Relaxed structures: La2Ag4ZnGa3

One point defect at a time was put into La2Ag4ZnGa3: Ga vacancy (4-fold site); Zn-on-Ag antisite (site 2 of 3). The perfect cell has 30 atoms. Its lattice was held, and the atoms relaxed.

La2Ag4ZnGa3 (P-4m2), relaxed in r2SCAN:
{"group": "P-4m2", "cell": {"a": 4.463, "c": 10.598}, "sites": [["Ag", "1a", 0, 0, 0], ["Ag", "1b", 0.5, 0.5, 0], ["Ag", "2g", 0, 0.5, 0.3722], ["Ga", "1d", 0, 0, 0.5], ["Ga", "2g", 0, 0.5, 0.1325], ["La", "2g", 0, 0.5, 0.7481], ["Zn", "1c", 0.5, 0.5, 0.5]]}

La2Ag4ZnGa3 (P-4m2), relaxed in PBEsol:
{"group": "P-4m2", "cell": {"a": 4.418, "c": 10.478}, "sites": [["Ag", "1a", 0, 0, 0], ["Ag", "1b", 0.5, 0.5, 0], ["Ag", "2g", 0, 0.5, 0.3716], ["Ga", "1d", 0, 0, 0.5], ["Ga", "2g", 0, 0.5, 0.1321], ["La", "2g", 0, 0.5, 0.7469], ["Zn", "1c", 0.5, 0.5, 0.5]]}

A neutral Ga vacancy (4-fold site) in La2Ag4ZnGa3 (P-4m2), 30-atom cell, relaxed in r2SCAN:
{"group": "C222", "cell": {"a": 6.311, "b": 18.934, "c": 10.598}, "sites": [["Ag", "2a", 0, 0, 0], ["Ag", "2b", 0, 0.5, 0], ["Ag", "4g", 0, 0.1562, 0], ["Ag", "4g", 0, 0.3445, 0], ["Ag", "4k", 0.25, 0.25, 0.35], ["Ag", "8l", 0.2241, 0.0822, 0.6041], ["Ga", "4h", 0, 0.3252, 0.5], ["Ga", "4k", 0.25, 0.25, 0.1106], ["Ga", "8l", 0.2468, 0.079, 0.8514], ["La", "4k", 0.25, 0.25, 0.7676], ["La", "8l", 0.2431, 0.4162, 0.2593], ["Zn", "2c", 0, 0.5, 0.5], ["Zn", "4h", 0, 0.1812, 0.5]]}

A neutral Ga vacancy (4-fold site) in La2Ag4ZnGa3 (P-4m2), 30-atom cell, relaxed in PBEsol:
{"group": "C222", "cell": {"a": 6.249, "b": 18.746, "c": 10.478}, "sites": [["Ag", "2a", 0, 0, 0], ["Ag", "2b", 0, 0.5, 0], ["Ag", "4g", 0, 0.1548, 0], ["Ag", "4g", 0, 0.3459, 0], ["Ag", "4k", 0.25, 0.25, 0.3484], ["Ag", "8l", 0.2027, 0.0767, 0.596], ["Ga", "4h", 0, 0.3288, 0.5], ["Ga", "4k", 0.25, 0.25, 0.1081], ["Ga", "8l", 0.2458, 0.0786, 0.8471], ["La", "4k", 0.25, 0.25, 0.7693], ["La", "8l", 0.2383, 0.4155, 0.2591], ["Zn", "2c", 0, 0.5, 0.5], ["Zn", "4h", 0, 0.1836, 0.5]]}

A neutral Zn-on-Ag antisite (site 2 of 3) in La2Ag4ZnGa3 (P-4m2), 30-atom cell, relaxed in r2SCAN:
{"group": "C222", "cell": {"a": 6.311, "b": 18.934, "c": 10.598}, "sites": [["Ag", "2a", 0, 0, 0], ["Ag", "4g", 0, 0.1648, 0], ["Ag", "4g", 0, 0.3332, 0], ["Ag", "4k", 0.25, 0.25, 0.3702], ["Ag", "8l", 0.2498, 0.0837, 0.6273], ["Ga", "2d", 0, 0, 0.5], ["Ga", "4h", 0, 0.3326, 0.5], ["Ga", "4k", 0.25, 0.25, 0.1313], ["Ga", "8l", 0.2435, 0.4186, 0.8675], ["La", "4k", 0.25, 0.25, 0.751], ["La", "8l", 0.2498, 0.0827, 0.2494], ["Zn", "2b", 0, 0.5, 0], ["Zn", "2c", 0, 0.5, 0.5], ["Zn", "4h", 0, 0.1678, 0.5]]}

A neutral Zn-on-Ag antisite (site 2 of 3) in La2Ag4ZnGa3 (P-4m2), 30-atom cell, relaxed in PBEsol:
{"group": "C222", "cell": {"a": 6.249, "b": 18.746, "c": 10.478}, "sites": [["Ag", "2a", 0, 0, 0], ["Ag", "4g", 0, 0.1649, 0], ["Ag", "4g", 0, 0.3331, 0], ["Ag", "4k", 0.25, 0.25, 0.3701], ["Ag", "8l", 0.2496, 0.0836, 0.6281], ["Ga", "2d", 0, 0, 0.5], ["Ga", "4h", 0, 0.3329, 0.5], ["Ga", "4k", 0.25, 0.25, 0.1312], ["Ga", "8l", 0.2439, 0.4184, 0.8678], ["La", "4k", 0.25, 0.25, 0.7496], ["La", "8l", 0.2499, 0.4173, 0.2506], ["Zn", "2b", 0, 0.5, 0], ["Zn", "2c", 0, 0.5, 0.5], ["Zn", "4h", 0, 0.1674, 0.5]]}
